Computed properties of PbHgS2 (R3m)

PbHgS2 was modelled from PbCdSe2 (R3m; itself made from CdS by substitution) by replacing Se by S, then replacing Cd by Hg.

How was it computed?
VASP relaxed the cell in LDA, with PBE PAW potentials (S, Hg, Pb_d), a 450 eV cutoff, Gaussian smearing of 0.02 eV. That geometry also served for the hybrid HSE06@PBE (GPAW). A copy was also relaxed with the machine-learned potential PET-OMat-S.

Computing times, on virtual CPUs of a shared server
Method | k-points | One run
LDA (VASP) | 8×8×8 | not given
GLLB-SC (GPAW) | 8×8×8 | 4 min on 4 CPUs
HSE06@PBE (GPAW) | 4×4×4 | 9.9 min on 2 CPUs
PET-OMat-S | n/a | under 1 s on 1 CPU
One run is the wall time to compute the 4-atom cell from scratch, at fixed geometry with those k-points, plus any analysis of its bands, orbitals and charges, which differs between methods.

A machine-learned potential finds that this structure, once disturbed, distorts and gains at least 72 meV per atom. The HSE06@PBE k-mesh misses a band edge, which was reached by a step of 0.31 eV along the LDA bands. Spin-orbit coupling is left out of the properties listed below, though the crystal holds Hg and Pb. The formation energy's elemental references include the S8 molecule.

Where are the atoms?
data_PbHgS2
_symmetry_space_group_name_H-M 'R3m'
_symmetry_Int_Tables_number 160
_cell_length_a 4.159
_cell_length_b 4.159
_cell_length_c 23.09
_cell_angle_alpha 90
_cell_angle_beta 90
_cell_angle_gamma 120
loop_
_atom_site_label
_atom_site_fract_x
_atom_site_fract_y
_atom_site_fract_z
S1 0 0 0.8874
S2 0 0 0.365
Hg1 0 0 0.0002
Pb1 0 0 0.4973

What does the calculation predict?
Property | LDA | HSE06@PBE | PET-OMat-S
Band gap (eV) | 0.62 | 1.47 | n/a
Formation energy (eV/atom) | −0.262 | n/a | −0.234
Volume per atom (Å³) | 28.82 | n/a | 31.42
Harmonic-mean electron mass (m_e) | 0.185 | n/a | n/a

In LDA the gap is indirect; the valence edge is mainly S p; the conduction edge is mainly Hg s and S s.

What is known of its stability?
At 0 K, PET-OMat-S finds it unstable against strain.